Relaxed structures: Ta4Nb3N7

The amount of O in Ta4Nb3N7 was varied, by putting it in place of one N atom (site 3 of 4) in cells of 56 and 14 atoms. In each cell the atoms and the lattice relaxed.

Ta4Nb3N7 (P-6m2), relaxed in PBEsol (our DFT code):
{"group": "P-6m2", "cell": {"a": 2.929, "c": 20.057}, "sites": [["N", "1e", "2/3", "1/3", 0], ["N", "2i", "2/3", "1/3", 0.1424], ["N", "2i", "2/3", "1/3", 0.2862], ["N", "2i", "2/3", "1/3", 0.4281], ["Nb", "1b", 0, 0, 0.5], ["Nb", "2g", 0, 0, 0.2143], ["Ta", "2g", 0, 0, 0.0715], ["Ta", "2g", 0, 0, 0.3572]]}

Ta4Nb3N7 (P-6m2), relaxed in optB88-vdW (VASP):
{"group": "P-6m2", "cell": {"a": 2.956, "c": 20.271}, "sites": [["N", "1e", "2/3", "1/3", 0], ["N", "2i", "2/3", "1/3", 0.1426], ["N", "2i", "2/3", "1/3", 0.2861], ["N", "2i", "2/3", "1/3", 0.4282], ["Nb", "1b", 0, 0, 0.5], ["Nb", "2g", 0, 0, 0.2144], ["Ta", "2g", 0, 0, 0.0716], ["Ta", "2g", 0, 0, 0.3572]]}

Ta4Nb3N7 (P-6m2), relaxed in N12 (VASP):
{"group": "P-6m2", "cell": {"a": 2.917, "c": 19.987}, "sites": [["N", "1e", "2/3", "1/3", 0], ["N", "2i", "2/3", "1/3", 0.1424], ["N", "2i", "2/3", "1/3", 0.2863], ["N", "2i", "2/3", "1/3", 0.4281], ["Nb", "1b", 0, 0, 0.5], ["Nb", "2g", 0, 0, 0.2143], ["Ta", "2g", 0, 0, 0.0715], ["Ta", "2g", 0, 0, 0.3572]]}

Ta4Nb3N7 (P-6m2), relaxed in r2SCAN+rVV10 (our DFT code):
{"group": "P-6m2", "cell": {"a": 2.938, "c": 20.138}, "sites": [["N", "1e", "2/3", "1/3", 0], ["N", "2i", "2/3", "1/3", 0.1422], ["N", "2i", "2/3", "1/3", 0.2863], ["N", "2i", "2/3", "1/3", 0.428], ["Nb", "1b", 0, 0, 0.5], ["Nb", "2g", 0, 0, 0.2143], ["Ta", "2g", 0, 0, 0.0715], ["Ta", "2g", 0, 0, 0.3571]]}

Ta4Nb3N7 (P-6m2), relaxed in HSE06 (VASP):
{"group": "P-6m2", "cell": {"a": 2.929, "c": 20.06}, "sites": [["N", "1e", "2/3", "1/3", 0], ["N", "2i", "2/3", "1/3", 0.1427], ["N", "2i", "2/3", "1/3", 0.286], ["N", "2i", "2/3", "1/3", 0.4284], ["Nb", "1b", 0, 0, 0.5], ["Nb", "2g", 0, 0, 0.2144], ["Ta", "2g", 0, 0, 0.0716], ["Ta", "2g", 0, 0, 0.3572]]}

O substituting for N (site 3 of 4) in Ta4Nb3N7 (P-6m2), 3.57% O, relaxed in r2SCAN (our DFT code):
{"group": "P3m1", "cell": {"a": 5.885, "c": 20.201}, "sites": [["N", "1a", 0, 0, 0.1422], ["N", "1a", 0, 0, 0.2863], ["N", "1a", 0, 0, 0.4279], ["N", "1a", 0, 0, 0.5719], ["N", "1a", 0, 0, 0.7136], ["N", "1a", 0, 0, 0.9998], ["N", "3d", 0.0008, 0.5004, 0.8582], ["N", "3d", 0.0011, 0.5005, 0.7135], ["N", "3d", 0.0011, 0.5005, 0.0001], ["N", "3d", 0.5, 0, 0.4279], ["N", "3d", 0.5, 0, 0.2863], ["N", "3d", 0.5, 0, 0.5719], ["N", "3d", 0.5, 0.0001, 0.1422], ["Nb", "1c", "2/3", "1/3", 0.2145], ["Nb", "1c", "2/3", "1/3", 0.4998], ["Nb", "1c", "2/3", "1/3", 0.7855], ["Nb", "3d", "1/6", "1/3", 0.4998], ["Nb", "3d", 0.1667, 0.3333, 0.2145], ["Nb", "3d", 0.1682, 0.3363, 0.7847], ["O", "1a", 0, 0, 0.8586], ["Ta", "1c", "2/3", "1/3", 0.0718], ["Ta", "1c", "2/3", "1/3", 0.3572], ["Ta", "1c", "2/3", "1/3", 0.6424], ["Ta", "1c", "2/3", "1/3", 0.9285], ["Ta", "3d", 0.1666, 0.3332, 0.6425], ["Ta", "3d", 0.1666, 0.3332, 0.0719], ["Ta", "3d", 0.1667, 0.3333, 0.3572], ["Ta", "3d", 0.1683, 0.3366, 0.9295]]}

O substituting for N (site 3 of 4) in Ta4Nb3N7 (P-6m2), 3.57% O, relaxed in PBEsol (our DFT code):
{"group": "P3m1", "cell": {"a": 5.857, "c": 20.077}, "sites": [["N", "1a", 0, 0, 0.1424], ["N", "1a", 0, 0, 0.2863], ["N", "1a", 0, 0, 0.428], ["N", "1a", 0, 0, 0.5718], ["N", "1a", 0, 0, 0.7137], ["N", "1a", 0, 0, 0.9999], ["N", "3d", 0.0008, 0.5004, 0.8579], ["N", "3d", 0.001, 0.5005, 0.0001], ["N", "3d", 0.001, 0.5005, 0.7135], ["N", "3d", 0.5, 0, 0.2863], ["N", "3d", 0.5, 0, 0.428], ["N", "3d", 0.5, 0, 0.5719], ["N", "3d", 0.5, 0.0001, 0.1424], ["Nb", "1c", "2/3", "1/3", 0.2145], ["Nb", "1c", "2/3", "1/3", 0.4999], ["Nb", "1c", "2/3", "1/3", 0.7855], ["Nb", "3d", 0.1667, 0.3333, 0.4998], ["Nb", "3d", 0.1667, 0.3333, 0.2145], ["Nb", "3d", 0.1681, 0.3361, 0.7847], ["O", "1a", 0, 0, 0.8583], ["Ta", "1c", "2/3", "1/3", 0.0718], ["Ta", "1c", "2/3", "1/3", 0.3572], ["Ta", "1c", "2/3", "1/3", 0.6425], ["Ta", "1c", "2/3", "1/3", 0.9285], ["Ta", "3d", 0.1666, 0.3332, 0.0718], ["Ta", "3d", 0.1666, 0.3332, 0.6425], ["Ta", "3d", 0.1667, 0.3333, 0.3572], ["Ta", "3d", 0.1682, 0.3364, 0.9294]]}

O substituting for N (site 3 of 4) in Ta4Nb3N7 (P-6m2), 3.57% O, relaxed in N12 (VASP):
{"group": "P3m1", "cell": {"a": 5.832, "c": 20.007}, "sites": [["N", "1a", 0, 0, 0.1424], ["N", "1a", 0, 0, 0.2863], ["N", "1a", 0, 0, 0.4279], ["N", "1a", 0, 0, 0.5718], ["N", "1a", 0, 0, 0.7135], ["N", "1a", 0, 0, 0.9999], ["N", "3d", 0.0009, 0.5005, 0.858], ["N", "3d", 0.0011, 0.5005, 0.7134], ["N", "3d", 0.0011, 0.5005, 0.0001], ["N", "3d", 0.5, 0, 0.2863], ["N", "3d", 0.5, 0, 0.4279], ["N", "3d", 0.5, 0.0001, 0.5719], ["N", "3d", 0.5, 0.0001, 0.1423], ["Nb", "1c", "2/3", "1/3", 0.2146], ["Nb", "1c", "2/3", "1/3", 0.4998], ["Nb", "1c", "2/3", "1/3", 0.7855], ["Nb", "3d", 0.1667, 0.3333, 0.4998], ["Nb", "3d", 0.1667, 0.3333, 0.2146], ["Nb", "3d", 0.1681, 0.3362, 0.7847], ["O", "1a", 0, 0, 0.8583], ["Ta", "1c", "2/3", "1/3", 0.0719], ["Ta", "1c", "2/3", "1/3", 0.3572], ["Ta", "1c", "2/3", "1/3", 0.6424], ["Ta", "1c", "2/3", "1/3", 0.9286], ["Ta", "3d", 0.1666, 0.3331, 0.0719], ["Ta", "3d", 0.1666, 0.3331, 0.6424], ["Ta", "3d", 0.1667, 0.3333, 0.3572], ["Ta", "3d", 0.1683, 0.3367, 0.9295]]}

O substituting for N (site 3 of 4) in Ta4Nb3N7 (P-6m2), 3.57% O, relaxed in r2SCAN+rVV10 (our DFT code):
{"group": "P3m1", "cell": {"a": 5.872, "c": 20.17}, "sites": [["N", "1a", 0, 0, 0.1422], ["N", "1a", 0, 0, 0.2863], ["N", "1a", 0, 0, 0.4279], ["N", "1a", 0, 0, 0.5719], ["N", "1a", 0, 0, 0.7136], ["N", "1a", 0, 0, 0.9998], ["N", "3d", 0.0008, 0.5004, 0.8581], ["N", "3d", 0.001, 0.5005, 0.7135], ["N", "3d", 0.001, 0.5005, 0], ["N", "3d", 0.5, 0, 0.4279], ["N", "3d", 0.5, 0, 0.2863], ["N", "3d", 0.5, 0, 0.5719], ["N", "3d", 0.5, 0.0001, 0.1422], ["Nb", "1c", "2/3", "1/3", 0.2145], ["Nb", "1c", "2/3", "1/3", 0.4998], ["Nb", "1c", "2/3", "1/3", 0.7855], ["Nb", "3d", "1/6", "1/3", 0.4998], ["Nb", "3d", 0.1667, 0.3333, 0.2145], ["Nb", "3d", 0.1681, 0.3362, 0.7848], ["O", "1a", 0, 0, 0.8586], ["Ta", "1c", "2/3", "1/3", 0.0718], ["Ta", "1c", "2/3", "1/3", 0.3572], ["Ta", "1c", "2/3", "1/3", 0.6425], ["Ta", "1c", "2/3", "1/3", 0.9286], ["Ta", "3d", 0.1666, 0.3332, 0.6425], ["Ta", "3d", 0.1666, 0.3332, 0.0718], ["Ta", "3d", 0.1667, 0.3333, 0.3572], ["Ta", "3d", 0.1683, 0.3365, 0.9295]]}

O substituting for N (site 3 of 4) in Ta4Nb3N7 (P-6m2), 3.57% O, relaxed in HSE06 (VASP):
{"group": "P3m1", "cell": {"a": 5.855, "c": 20.089}, "sites": [["N", "1a", 0, 0, 0.1427], ["N", "1a", 0, 0, 0.286], ["N", "1a", 0, 0, 0.4283], ["N", "1a", 0, 0, 0.5715], ["N", "1a", 0, 0, 0.7139], ["N", "1a", 0, 0, 0.9998], ["N", "3d", 0.0008, 0.5004, 0.8576], ["N", "3d", 0.0011, 0.5005, 0], ["N", "3d", 0.0011, 0.5005, 0.7138], ["N", "3d", 0.5, 0, 0.4283], ["N", "3d", 0.5, 0, 0.286], ["N", "3d", 0.5, 0, 0.5715], ["N", "3d", 0.5, 0.0001, 0.1427], ["Nb", "1c", "2/3", "1/3", 0.2146], ["Nb", "1c", "2/3", "1/3", 0.4998], ["Nb", "1c", "2/3", "1/3", 0.7854], ["Nb", "3d", "1/6", 0.3333, 0.4998], ["Nb", "3d", 0.1667, 0.3333, 0.2146], ["Nb", "3d", 0.1681, 0.3363, 0.7847], ["O", "1a", 0, 0, 0.8579], ["Ta", "1c", "2/3", "1/3", 0.072], ["Ta", "1c", "2/3", "1/3", 0.3572], ["Ta", "1c", "2/3", "1/3", 0.6424], ["Ta", "1c", "2/3", "1/3", 0.9284], ["Ta", "3d", 0.1666, 0.3331, 0.072], ["Ta", "3d", 0.1666, 0.3332, 0.6424], ["Ta", "3d", 0.1667, 0.3333, 0.3572], ["Ta", "3d", 0.1683, 0.3366, 0.9294]]}

O substituting for N (site 3 of 4) in Ta4Nb3N7 (P-6m2), 14.3% O, relaxed in r2SCAN (our DFT code):
14
Lattice="2.9348 0 0 -1.4674 2.5416 0 0 0 20.4573" pbc="T T T"
N 1.467 0.847 0.061
Ta 0 0 1.531
N 1.467 0.847 2.942
Nb 0 0 4.415
N 1.467 0.847 5.864
Ta 0 0 7.298
N 1.467 0.847 8.726
Nb 0 0 10.182
N 1.467 0.847 11.641
Ta 0 0 13.069
N 1.467 0.847 14.494
Nb 0 0 15.947
O 1.467 0.847 17.693
Ta 0 0 19.111

O substituting for N (site 3 of 4) in Ta4Nb3N7 (P-6m2), 14.3% O, relaxed in PBEsol (our DFT code):
14
Lattice="2.9211 0 0 -1.4605 2.5297 0 0 0 20.3223" pbc="T T T"
N 1.461 0.843 0.06
Ta 0 0 1.517
N 1.461 0.843 2.927
Nb 0 0 4.383
N 1.461 0.843 5.822
Ta 0 0 7.25
N 1.461 0.843 8.675
Nb 0 0 10.117
N 1.461 0.843 11.565
Ta 0 0 12.988
N 1.461 0.843 14.411
Nb 0 0 15.847
O 1.461 0.843 17.558
Ta 0 0 18.975

O substituting for N (site 3 of 4) in Ta4Nb3N7 (P-6m2), 14.3% O, relaxed in optB88-vdW (VASP):
14
Lattice="2.9486 0 0 -1.4743 2.5535 0 0 0 20.5444" pbc="T T T"
N 1.474 0.851 0.06
Ta 0 0 1.537
N 1.474 0.851 2.962
Nb 0 0 4.434
N 1.474 0.851 5.884
Ta 0 0 7.33
N 1.474 0.851 8.772
Nb 0 0 10.228
N 1.474 0.851 11.69
Ta 0 0 13.128
N 1.474 0.851 14.568
Nb 0 0 16.02
O 1.474 0.851 17.742
Ta 0 0 19.184

O substituting for N (site 3 of 4) in Ta4Nb3N7 (P-6m2), 14.3% O, relaxed in N12 (VASP):
14
Lattice="2.9088 0 0 -1.4544 2.5191 0 0 0 20.2707" pbc="T T T"
N 1.454 0.84 0.066
Ta 0 0 1.521
N 1.454 0.84 2.926
Nb 0 0 4.38
N 1.454 0.84 5.815
Ta 0 0 7.234
N 1.454 0.84 8.65
Nb 0 0 10.087
N 1.454 0.84 11.527
Ta 0 0 12.945
N 1.454 0.84 14.359
Nb 0 0 15.795
O 1.454 0.84 17.519
Ta 0 0 18.935

O substituting for N (site 3 of 4) in Ta4Nb3N7 (P-6m2), 14.3% O, relaxed in r2SCAN+rVV10 (our DFT code):
14
Lattice="2.9289 0 0 -1.4644 2.5365 0 0 0 20.4063" pbc="T T T"
N 1.464 0.845 0.056
Ta 0 0 1.522
N 1.464 0.845 2.932
Nb 0 0 4.402
N 1.464 0.845 5.848
Ta 0 0 7.28
N 1.464 0.845 8.707
Nb 0 0 10.16
N 1.464 0.845 11.618
Ta 0 0 13.043
N 1.464 0.845 14.467
Nb 0 0 15.917
O 1.464 0.845 17.633
Ta 0 0 19.056

O substituting for N (site 3 of 4) in Ta4Nb3N7 (P-6m2), 14.3% O, relaxed in HSE06 (VASP):
14
Lattice="2.9202 0 0 -1.4601 2.529 0 0 0 20.3564" pbc="T T T"
N 1.46 0.843 0.068
Ta 0 0 1.527
N 1.46 0.843 2.943
Nb 0 0 4.395
N 1.46 0.843 5.83
Ta 0 0 7.262
N 1.46 0.843 8.692
Nb 0 0 10.131
N 1.46 0.843 11.565
Ta 0 0 13.003
N 1.46 0.843 14.424
Nb 0 0 15.859
O 1.46 0.843 17.603
Ta 0 0 19.014
